Relaxed structures: CaIrO3

In CaIrO3, one O atom in 18 was replaced by N or S. All runs used one cell of 30 atoms, in which the atoms and the lattice relaxed.

N substituting for O in CaIrO3 (P6322), 1 in 18, relaxed in r2SCAN:
30
Lattice="5.5289 -0.0118 5.1649 -2.7636 4.7328 5.1531 -2.7665 -4.7615 5.1778" pbc="T T T"
Ir -0.003 0.001 1.237
O -0.773 -1.305 2.58
O 1.512 0.007 2.587
O -0.768 1.303 2.583
Ir -0.005 -0.001 3.929
O -1.956 -3.402 5.143
O 3.939 -0.017 5.129
O -1.96 3.368 5.127
O 0.8 -1.376 5.192
O -1.593 -0.017 5.201
O 0.794 1.365 5.201
Ca -2.774 -1.615 6.451
Ca 2.78 -1.599 6.45
Ir -0.003 -0.015 6.453
Ca -0.035 3.158 6.504
O -0.794 -1.386 7.709
O 1.567 -0.016 7.709
O -0.815 1.346 7.723
O 1.971 -3.404 7.797
O -3.957 -0.036 7.784
O 1.959 3.352 7.765
Ir -0.026 -0.015 9.007
Ca 2.776 1.526 9.042
Ca -2.785 1.594 8.985
Ca -0.026 -3.182 9.053
O 0.786 -1.358 10.324
N -1.395 -0.024 10.331
O 0.794 1.293 10.338
Ir -0.026 -0.048 11.656
Ir 0 -0.044 14.207

N substituting for O in CaIrO3 (P6322), 1 in 18, relaxed in PBEsol:
30
Lattice="5.4918 -0.0098 5.1651 -2.7455 4.7052 5.1556 -2.7469 -4.7272 5.1752" pbc="T T T"
Ir -0.003 0 1.248
O -0.773 -1.305 2.581
O 1.511 0.005 2.586
O -0.768 1.304 2.582
Ir -0.006 -0.001 3.918
O -1.946 -3.378 5.145
O 3.917 -0.014 5.131
O -1.95 3.349 5.133
O 0.794 -1.36 5.19
O -1.578 -0.013 5.199
O 0.788 1.354 5.195
Ca 2.759 -1.583 6.448
Ca -2.753 -1.6 6.45
Ir 0 -0.01 6.458
Ca -0.03 3.144 6.494
O -0.788 -1.373 7.716
O 1.562 -0.011 7.713
O -0.803 1.344 7.729
O 1.96 -3.377 7.789
O -3.927 -0.031 7.78
O 1.952 3.333 7.761
Ir -0.027 -0.009 9.014
Ca 2.759 1.523 9.045
Ca -2.762 1.582 8.997
Ca -0.024 -3.159 9.052
O 0.778 -1.351 10.324
N -1.41 -0.017 10.331
O 0.784 1.3 10.336
Ir -0.026 -0.039 11.648
Ir 0.003 -0.036 14.203

S substituting for O in CaIrO3 (P6322), 1 in 18, relaxed in r2SCAN:
30
Lattice="5.4895 -0.1218 5.1947 -2.7582 4.737 5.0972 -2.7509 -4.9685 5.3134" pbc="T T T"
Ir -0.004 0.032 1.277
O -0.821 -1.335 2.494
O 1.566 -0.016 2.55
O -0.74 1.398 2.565
Ir -0.001 -0.027 3.838
O 0.775 -1.399 5.12
O -1.499 -0.096 5.205
O 3.906 -0.115 5.214
O 0.762 1.199 5.237
O -2.017 3.345 5.164
O -1.98 -3.55 5.334
Ca 2.684 -1.808 6.463
Ir 0.027 -0.171 6.541
Ca -2.711 -1.716 6.572
Ca -0.118 2.866 6.687
O 2.016 3.321 7.705
O -0.684 -1.608 7.785
O 1.623 -0.199 7.808
O -3.96 -0.202 7.853
O -0.843 1.102 7.885
O 2.067 -3.725 7.955
Ca -2.994 1.654 8.89
Ir 0.022 -0.259 9.108
Ca 2.789 1.408 9.054
Ca 0.012 -3.45 9.193
O 0.876 -1.606 10.364
S -1.87 -0.259 10.38
O 0.833 1.087 10.393
Ir 0.017 -0.293 11.665
Ir 0 -0.346 14.374

S substituting for O in CaIrO3 (P6322), 1 in 18, relaxed in PBEsol:
30
Lattice="5.4534 -0.1191 5.1938 -2.7387 4.7063 5.0966 -2.7321 -4.9338 5.3102" pbc="T T T"
Ir -0.001 0.03 1.28
O -0.82 -1.327 2.498
O 1.562 -0.014 2.554
O -0.736 1.387 2.569
Ir 0 -0.027 3.841
O 0.775 -1.393 5.12
O -1.496 -0.095 5.201
O 3.883 -0.111 5.212
O 0.763 1.2 5.233
O -1.996 3.325 5.158
O -1.958 -3.529 5.331
Ca 2.667 -1.791 6.459
Ir 0.026 -0.166 6.532
Ca -2.691 -1.705 6.568
Ca -0.115 2.846 6.683
O 1.998 3.3 7.703
O -0.684 -1.593 7.78
O 1.614 -0.193 7.799
O 2.048 -3.693 7.949
O -3.922 -0.201 7.851
O -0.842 1.092 7.879
Ca -2.973 1.646 8.892
Ir 0.021 -0.255 9.104
Ca 2.77 1.4 9.054
Ca 0.014 -3.422 9.191
O 0.872 -1.591 10.364
S -1.865 -0.254 10.378
O 0.828 1.082 10.393
Ir 0.017 -0.287 11.667
Ir 0.005 -0.34 14.363
